Relaxed structures: NaO

Films of NaO with (010) faces were cut to different thicknesses. Each has the bulk's composition, and bare surfaces. The in-plane lattice was held at the bulk's, and all atoms relaxed.

NaO (Immm), relaxed in HSE06:
{"group": "Immm", "cell": {"a": 3.577, "b": 4.846, "c": 6.037}, "sites": [["Na", "4i", 0, 0, 0.2714], ["O", "4g", 0, 0.3459, 0]]}

NaO (Immm), relaxed in r2SCAN:
{"group": "Immm", "cell": {"a": 3.543, "b": 4.837, "c": 6.023}, "sites": [["Na", "4i", 0, 0, 0.2719], ["O", "4g", 0, 0.3428, 0]]}

NaO (Immm), relaxed in r2SCAN+rVV10:
{"group": "Immm", "cell": {"a": 3.523, "b": 4.814, "c": 6.003}, "sites": [["Na", "4i", 0, 0, 0.2716], ["O", "4g", 0, 0.3421, 0]]}

The (010) surface of NaO (Immm), 4.8 Å film, relaxed in HSE06:
8
Lattice="3.5774 0 0 0 6.0372 0 0 0 16.9335" pbc="T T F"
O 0 0 6.754
Na 1.789 1.28 7.275
Na 1.789 4.757 7.275
O 0 0 8.257
O 1.789 3.019 8.677
Na 0 1.738 9.659
Na 0 4.299 9.659
O 1.789 3.019 10.179

The (010) surface of NaO (Immm), 4.8 Å film, relaxed in PBEsol:
8
Lattice="3.5676 0 0 0 6.0546 0 0 0 16.9335" pbc="T T F"
O 0 0 6.745
Na 1.784 1.288 7.269
Na 1.784 4.766 7.269
O 0 0 8.265
O 1.784 3.027 8.669
Na 0 1.739 9.664
Na 0 4.315 9.664
O 1.784 3.027 10.189

The (010) surface of NaO (Immm), 4.8 Å film, relaxed in r2SCAN:
8
Lattice="3.5437 0 0 0 6.0232 0 0 0 16.9335" pbc="T T F"
O 0 0 6.716
Na 1.772 1.281 7.27
Na 1.772 4.743 7.27
O 0 0 8.246
O 1.772 3.012 8.688
Na 0 1.731 9.663
Na 0 4.292 9.663
O 1.772 3.012 10.218

The (010) surface of NaO (Immm), 4.8 Å film, relaxed in r2SCAN+rVV10:
8
Lattice="3.5231 0 0 0 6.0027 0 0 0 16.9335" pbc="T T F"
O 0 0 6.712
Na 1.762 1.281 7.27
Na 1.762 4.721 7.27
O 0 0 8.242
O 1.762 3.001 8.692
Na 0 1.72 9.664
Na 0 4.283 9.664
O 1.762 3.001 10.221

The (010) surface of NaO (Immm), 9.7 Å film, relaxed in HSE06:
16
Lattice="3.5774 0 0 0 6.0372 0 0 0 21.7763" pbc="T T F"
O 0 0 6.668
Na 1.789 1.281 7.278
Na 1.789 4.756 7.278
O 0 0 8.168
O 1.789 3.019 8.822
Na 0 1.646 9.693
Na 0 4.391 9.693
O 1.789 3.019 10.32
O 0 0 11.456
Na 1.789 1.373 12.084
Na 1.789 4.664 12.084
O 0 0 12.954
O 1.789 3.019 13.608
Na 0 1.738 14.499
Na 0 4.299 14.499
O 1.789 3.019 15.109

The (010) surface of NaO (Immm), 9.7 Å film, relaxed in PBEsol:
16
Lattice="3.5676 0 0 0 6.0546 0 0 0 21.7763" pbc="T T F"
O 0 0 6.661
Na 1.784 1.288 7.277
Na 1.784 4.767 7.277
O 0 0 8.18
O 1.784 3.027 8.815
Na 0 1.65 9.695
Na 0 4.405 9.695
O 1.784 3.027 10.331
O 0 0 11.445
Na 1.784 1.378 12.081
Na 1.784 4.677 12.081
O 0 0 12.962
O 1.784 3.027 13.596
Na 0 1.739 14.5
Na 0 4.315 14.5
O 1.784 3.027 15.115

The (010) surface of NaO (Immm), 9.7 Å film, relaxed in r2SCAN:
16
Lattice="3.5437 0 0 0 6.0232 0 0 0 21.7763" pbc="T T F"
O 0 0 6.644
Na 1.772 1.28 7.28
Na 1.772 4.743 7.28
O 0 0 8.172
O 1.772 3.012 8.827
Na 0 1.643 9.696
Na 0 4.38 9.696
O 1.772 3.012 10.353
O 0 0 11.423
Na 1.772 1.368 12.08
Na 1.772 4.655 12.08
O 0 0 12.949
O 1.772 3.012 13.604
Na 0 1.731 14.497
Na 0 4.292 14.497
O 1.772 3.012 15.132

The (010) surface of NaO (Immm), 9.7 Å film, relaxed in r2SCAN+rVV10:
16
Lattice="3.5231 0 0 0 6.0027 0 0 0 21.7763" pbc="T T F"
O 0 0 6.652
Na 1.762 1.281 7.288
Na 1.762 4.722 7.288
O 0 0 8.18
O 1.762 3.001 8.836
Na 0 1.635 9.701
Na 0 4.368 9.701
O 1.762 3.001 10.36
O 0 0 11.416
Na 1.762 1.366 12.075
Na 1.762 4.636 12.075
O 0 0 12.941
O 1.762 3.001 13.597
Na 0 1.72 14.488
Na 0 4.282 14.488
O 1.762 3.001 15.124

The (010) surface of NaO (Immm), 14.5 Å film, relaxed in HSE06:
24
Lattice="3.5774 0 0 0 6.0372 0 0 0 26.6192" pbc="T T F"
O 0 0 6.652
Na 1.789 1.28 7.275
Na 1.789 4.758 7.275
O 0 0 8.153
O 1.789 3.019 8.844
Na 0 1.642 9.687
Na 0 4.395 9.687
O 1.789 3.019 10.343
O 0 0 11.39
Na 1.789 1.377 12.093
Na 1.789 4.66 12.093
O 0 0 12.884
O 1.789 3.019 13.735
Na 0 1.642 14.527
Na 0 4.395 14.527
O 1.789 3.019 15.229
O 0 0 16.276
Na 1.789 1.377 16.932
Na 1.789 4.66 16.932
O 0 0 17.775
O 1.789 3.019 18.466
Na 0 1.739 19.345
Na 0 4.298 19.345
O 1.789 3.019 19.967

The (010) surface of NaO (Immm), 14.5 Å film, relaxed in PBEsol:
24
Lattice="3.5676 0 0 0 6.0546 0 0 0 26.6192" pbc="T T F"
O 0 0 6.646
Na 1.784 1.287 7.274
Na 1.784 4.768 7.274
O 0 0 8.165
O 1.784 3.027 8.836
Na 0 1.646 9.69
Na 0 4.409 9.69
O 1.784 3.027 10.353
O 0 0 11.381
Na 1.784 1.382 12.093
Na 1.784 4.673 12.093
O 0 0 12.892
O 1.784 3.027 13.727
Na 0 1.646 14.526
Na 0 4.409 14.526
O 1.784 3.027 15.239
O 0 0 16.266
Na 1.784 1.382 16.93
Na 1.784 4.673 16.93
O 0 0 17.783
O 1.784 3.027 18.454
Na 0 1.74 19.346
Na 0 4.314 19.346
O 1.784 3.027 19.973

The (010) surface of NaO (Immm), 14.5 Å film, relaxed in r2SCAN:
24
Lattice="3.5437 0 0 0 6.0232 0 0 0 26.6192" pbc="T T F"
O 0 0 6.635
Na 1.772 1.28 7.281
Na 1.772 4.744 7.281
O 0 0 8.164
O 1.772 3.012 8.849
Na 0 1.64 9.695
Na 0 4.383 9.695
O 1.772 3.012 10.376
O 0 0 11.371
Na 1.772 1.372 12.095
Na 1.772 4.652 12.095
O 0 0 12.892
O 1.772 3.012 13.727
Na 0 1.64 14.524
Na 0 4.383 14.524
O 1.772 3.012 15.248
O 0 0 16.243
Na 1.772 1.371 16.924
Na 1.772 4.652 16.924
O 0 0 17.77
O 1.772 3.012 18.456
Na 0 1.732 19.338
Na 0 4.291 19.338
O 1.772 3.012 19.984

The (010) surface of NaO (Immm), 14.5 Å film, relaxed in r2SCAN+rVV10:
24
Lattice="3.5231 0 0 0 6.0027 0 0 0 26.6192" pbc="T T F"
O 0 0 6.655
Na 1.762 1.28 7.3
Na 1.762 4.723 7.3
O 0 0 8.183
O 1.762 3.001 8.868
Na 0 1.633 9.711
Na 0 4.37 9.711
O 1.762 3.001 10.393
O 0 0 11.376
Na 1.762 1.369 12.1
Na 1.762 4.634 12.1
O 0 0 12.896
O 1.762 3.001 13.723
Na 0 1.632 14.519
Na 0 4.37 14.519
O 1.762 3.001 15.243
O 0 0 16.226
Na 1.762 1.369 16.909
Na 1.762 4.634 16.909
O 0 0 17.752
O 1.762 3.001 18.437
Na 0 1.721 19.319
Na 0 4.282 19.319
O 1.762 3.001 19.965

The (010) surface of NaO (Immm), 19.4 Å film, relaxed in HSE06:
32
Lattice="3.5774 0 0 0 6.0372 0 0 0 31.4621" pbc="T T F"
O 0 0 6.648
Na 1.789 1.279 7.272
Na 1.789 4.758 7.272
O 0 0 8.148
O 1.789 3.019 8.845
Na 0 1.641 9.684
Na 0 4.396 9.684
O 1.789 3.019 10.345
O 0 0 11.378
Na 1.789 1.376 12.092
Na 1.789 4.661 12.092
O 0 0 12.872
O 1.789 3.019 13.756
Na 0 1.638 14.522
Na 0 4.399 14.522
O 1.789 3.019 15.251
O 0 0 16.212
Na 1.789 1.38 16.94
Na 1.789 4.657 16.94
O 0 0 17.706
O 1.789 3.019 18.591
Na 0 1.643 19.37
Na 0 4.395 19.37
O 1.789 3.019 20.084
O 0 0 21.118
Na 1.789 1.377 21.778
Na 1.789 4.66 21.778
O 0 0 22.617
O 1.789 3.019 23.314
Na 0 1.739 24.19
Na 0 4.298 24.19
O 1.789 3.019 24.814

The (010) surface of NaO (Immm), 19.4 Å film, relaxed in PBEsol:
32
Lattice="3.5676 0 0 0 6.0546 0 0 0 31.4621" pbc="T T F"
O 0 0 6.646
Na 1.784 1.287 7.276
Na 1.784 4.768 7.276
O 0 0 8.165
O 1.784 3.027 8.841
Na 0 1.645 9.691
Na 0 4.409 9.691
O 1.784 3.027 10.359
O 0 0 11.372
Na 1.784 1.381 12.095
Na 1.784 4.674 12.095
O 0 0 12.883
O 1.784 3.027 13.749
Na 0 1.642 14.523
Na 0 4.412 14.523
O 1.784 3.027 15.261
O 0 0 16.201
Na 1.784 1.385 16.939
Na 1.784 4.67 16.939
O 0 0 17.713
O 1.784 3.027 18.579
Na 0 1.646 19.367
Na 0 4.408 19.367
O 1.784 3.027 20.09
O 0 0 21.103
Na 1.784 1.382 21.771
Na 1.784 4.673 21.771
O 0 0 22.621
O 1.784 3.027 23.297
Na 0 1.741 24.186
Na 0 4.314 24.186
O 1.784 3.027 24.816

The (010) surface of NaO (Immm), 19.4 Å film, relaxed in r2SCAN:
32
Lattice="3.5437 0 0 0 6.0232 0 0 0 31.4621" pbc="T T F"
O 0 0 6.637
Na 1.772 1.279 7.283
Na 1.772 4.744 7.283
O 0 0 8.165
O 1.772 3.012 8.855
Na 0 1.64 9.697
Na 0 4.383 9.697
O 1.772 3.012 10.382
O 0 0 11.367
Na 1.772 1.371 12.099
Na 1.772 4.652 12.099
O 0 0 12.887
O 1.772 3.012 13.749
Na 0 1.638 14.524
Na 0 4.386 14.524
O 1.772 3.012 15.27
O 0 0 16.192
Na 1.772 1.374 16.938
Na 1.772 4.649 16.938
O 0 0 17.713
O 1.772 3.012 18.575
Na 0 1.641 19.363
Na 0 4.383 19.363
O 1.772 3.012 20.095
O 0 0 21.08
Na 1.772 1.371 21.765
Na 1.772 4.652 21.765
O 0 0 22.607
O 1.772 3.012 23.297
Na 0 1.732 24.179
Na 0 4.291 24.179
O 1.772 3.012 24.825

The (010) surface of NaO (Immm), 19.4 Å film, relaxed in r2SCAN+rVV10:
32
Lattice="3.5231 0 0 0 6.0027 0 0 0 31.4621" pbc="T T F"
O 0 0 6.665
Na 1.762 1.28 7.312
Na 1.762 4.723 7.312
O 0 0 8.193
O 1.762 3.001 8.883
Na 0 1.632 9.722
Na 0 4.37 9.722
O 1.762 3.001 10.409
O 0 0 11.382
Na 1.762 1.369 12.114
Na 1.762 4.634 12.114
O 0 0 12.901
O 1.762 3.001 13.755
Na 0 1.63 14.529
Na 0 4.373 14.529
O 1.762 3.001 15.275
O 0 0 16.187
Na 1.762 1.371 16.933
Na 1.762 4.631 16.933
O 0 0 17.707
O 1.762 3.001 18.561
Na 0 1.633 19.348
Na 0 4.37 19.348
O 1.762 3.001 20.08
O 0 0 21.053
Na 1.762 1.369 21.74
Na 1.762 4.634 21.74
O 0 0 22.579
O 1.762 3.001 23.269
Na 0 1.721 24.15
Na 0 4.281 24.15
O 1.762 3.001 24.797
